Crystal record: Ag2CoBi (Fm-3m)

Ag2CoBi was built from Cu2NiSn (Fm-3m; itself made from Cu3Sn by substitution) by replacing Cu by Ag, then replacing Ni by Co, then replacing Sn by Bi.

How was it computed?
GPAW relaxed the cell in PBE, with GPAW's PBE PAW data sets, plane waves to 650 eV, Gaussian smearing of 0.1 eV. A copy was also relaxed with the machine-learned potential MACE-MPA-0 and r2SCAN (VASP).

Computing times, on virtual CPUs of a shared server
Method | k-points | One run
PBE (GPAW) | 10×10×10 | 56 s on 8 CPUs
r2SCAN (VASP) | 10×10×10 | not given
MACE-MPA-0 | n/a | under 1 s on 1 CPU
One run is the wall time to compute the 4-atom cell from scratch, at fixed geometry with those k-points, plus any analysis of its bands, orbitals and charges, which differs between methods.

A machine-learned potential finds that this structure, once disturbed, distorts and gains at least 211 meV per atom. The density of states is a broadened average over interpolated bands, and can be 20% or more from the value at the Fermi level itself. The spins were started parallel, and another order may lie lower.

What does the calculation predict?
Property | Method and value
Formation energy (eV/atom) | PBE gives 0.535, MACE-MPA-0 gives 0.500, r2SCAN gives 0.468
Spin moment per atom (μB) | PBE gives 0.36, r2SCAN gives 0.50
Volume per atom (Å³) | PBE gives 19.38, MACE-MPA-0 gives 19.49, r2SCAN gives 19.64
Density of states at E_F (states/eV per atom) | PBE gives 1.25, r2SCAN gives 0.34

It has no band gap in PBE, and the states at the Fermi level are mainly Co d. In Quantum ESPRESSO, PBE gives a density of states at E_F of 1.67 states/eV per atom. LDA in the program VASP disagrees on the volume per atom, giving 17.47 Å³. Local-orbital BLYP in the program SIESTA has no result, as it failed a test of convergence.

What is known of its stability?
At 0 K, MACE-MPA-0 finds it unstable against strain. In PBE it is unstable against its elements.

Where are the atoms?
The crystal is cubic (Fm-3m). Its primitive cell in extended XYZ format, in Å:
4
Lattice="0 3.3844 3.3844 3.3844 0 3.3844 3.3844 3.3844 0" pbc="T T T"
Co 3.384 3.384 3.384
Ag 5.077 5.077 5.077
Ag 1.692 1.692 1.692
Bi 0 0 0